Relaxed structures: Ag3In

In Ag3In, a fraction x of the In atoms was replaced by Au. Every composition used one cell of 16 atoms with 4 of these sites, and the atoms and the lattice relaxed.

Ag3In (Pmmn), relaxed in r2SCAN:
{"group": "Pmmn", "origin": 2, "cell": {"a": 4.812, "b": 5.942, "c": 5.128}, "sites": [["Ag", "2a", 0.25, 0.25, 0.1712], ["Ag", "4e", 0.25, 0.0004, 0.666], ["In", "2b", 0.25, 0.75, 0.1692]]}

Ag3In (Pmmn), relaxed in PBEsol:
{"group": "Pmmn", "origin": 2, "cell": {"a": 4.763, "b": 5.856, "c": 5.081}, "sites": [["Ag", "2a", 0.25, 0.25, 0.1707], ["Ag", "4e", 0.25, 0.0006, 0.665], ["In", "2b", 0.25, 0.75, 0.1674]]}

Ag12In3Au (Fmm2), relaxed in PBEsol:
{"group": "Fmm2", "cell": {"a": 9.499, "b": 11.716, "c": 10.03}, "sites": [["Ag", "8c", 0, 0.1225, 0.9181], ["Ag", "8c", 0, 0.1261, 0.4148], ["Ag", "8c", 0, 0.249, 0.1638], ["Ag", "8d", 0.2476, 0, 0.3348], ["Ag", "16e", 0.2483, 0.1239, 0.0839], ["Au", "4a", 0, 0, 0.1672], ["In", "4a", 0, 0, 0.6636], ["In", "8b", 0.25, 0.25, 0.3352]]}

Ag6InAu (Pmm2), relaxed in r2SCAN:
{"group": "Pmm2", "cell": {"a": 4.802, "b": 5.841, "c": 5.078}, "sites": [["Ag", "1a", 0, 0, 0.8353], ["Ag", "1d", 0.5, 0.5, 0.1676], ["Ag", "2g", 0, 0.2475, 0.3342], ["Ag", "2h", 0.5, 0.2471, 0.6647], ["Au", "1c", 0.5, 0, 0.1686], ["In", "1b", 0, 0.5, 0.8308]]}

Ag6InAu (Pmm2), relaxed in PBEsol:
{"group": "Pmm2", "cell": {"a": 4.743, "b": 5.782, "c": 5.013}, "sites": [["Ag", "1a", 0, 0, 0.8351], ["Ag", "1d", 0.5, 0.5, 0.169], ["Ag", "2g", 0, 0.2472, 0.334], ["Ag", "2h", 0.5, 0.2469, 0.6647], ["Au", "1c", 0.5, 0, 0.1669], ["In", "1b", 0, 0.5, 0.8316]]}

Ag12InAu3 (Fmm2), relaxed in PBEsol:
{"group": "Fmm2", "cell": {"a": 9.468, "b": 11.461, "c": 9.999}, "sites": [["Ag", "8c", 0, 0.1248, 0.5819], ["Ag", "8c", 0, 0.1262, 0.084], ["Ag", "8c", 0, 0.2491, 0.3321], ["Ag", "8d", 0.2481, 0, 0.1668], ["Ag", "16e", 0.2488, 0.1257, 0.4174], ["Au", "4a", 0, 0, 0.3338], ["Au", "8b", 0.25, 0.25, 0.1664], ["In", "4a", 0, 0, 0.8345]]}

Ag3Au (Pmmn), relaxed in r2SCAN:
{"group": "Pmmn", "origin": 2, "cell": {"a": 4.779, "b": 5.802, "c": 5.015}, "sites": [["Ag", "2a", 0.25, 0.25, 0.1652], ["Ag", "4e", 0.25, 0.5002, 0.6678], ["Au", "2b", 0.25, 0.75, 0.1714]]}

Ag3Au (Pmmn), relaxed in PBEsol:
{"group": "Pmmn", "origin": 2, "cell": {"a": 4.726, "b": 5.737, "c": 4.943}, "sites": [["Ag", "2a", 0.25, 0.25, 0.1661], ["Ag", "4e", 0.25, 0.5001, 0.6682], ["Au", "2b", 0.25, 0.75, 0.1708]]}
